Crystal record: Hf4Zn3 (P6/mmm)

This crystal was modelled from Hf4Al3 (P6/mmm) by replacing Al by Zn.

How was it computed?
VASP relaxed the cell in PBEsol, with PBE PAW potentials (Zn, Hf_pv), a 450 eV cutoff, Gaussian smearing of 0.1 eV. A copy was also relaxed with the machine-learned potential PET-OMat-S.

Computing times, on virtual CPUs of a shared server
Method | k-points | One run
PBEsol (VASP) | 8×8×7 | 2.9 min on 2 CPUs
PET-OMat-S | n/a | under 1 s on 1 CPU
One run is the wall time to compute the 7-atom cell from scratch, at fixed geometry with those k-points, plus any analysis of its bands, orbitals and charges, which differs between methods.

The density of states is a broadened average over interpolated bands, and can be 20% or more from the value at the Fermi level itself.

Where are the atoms?
The crystal is hexagonal (P6/mmm). Its primitive cell in extended XYZ format, in Å:
7
Lattice="5.1722 0 0 -2.5861 4.4793 0 0 0 5.3512" pbc="T T T"
Zn 2.586 0 0
Zn -1.293 2.24 0
Zn 1.293 2.24 0
Hf 0 0 1.37
Hf 0 0 3.981
Hf 0 2.986 2.676
Hf 2.586 1.493 2.676

What does the calculation predict?
Property | PBEsol | PET-OMat-S
Formation energy (eV/atom) | −0.187 | −0.173
Volume per atom (Å³) | 17.71 | 18.45
Bulk modulus (GPa) | n/a | 102
Density of states at E_F (states/eV per atom) | 0.92 | n/a

It has no band gap in PBEsol, and the states at the Fermi level are mainly Hf d.

What is known of its stability?
At 0 K, PET-OMat-S finds no imaginary vibration in a supercell of 56 atoms.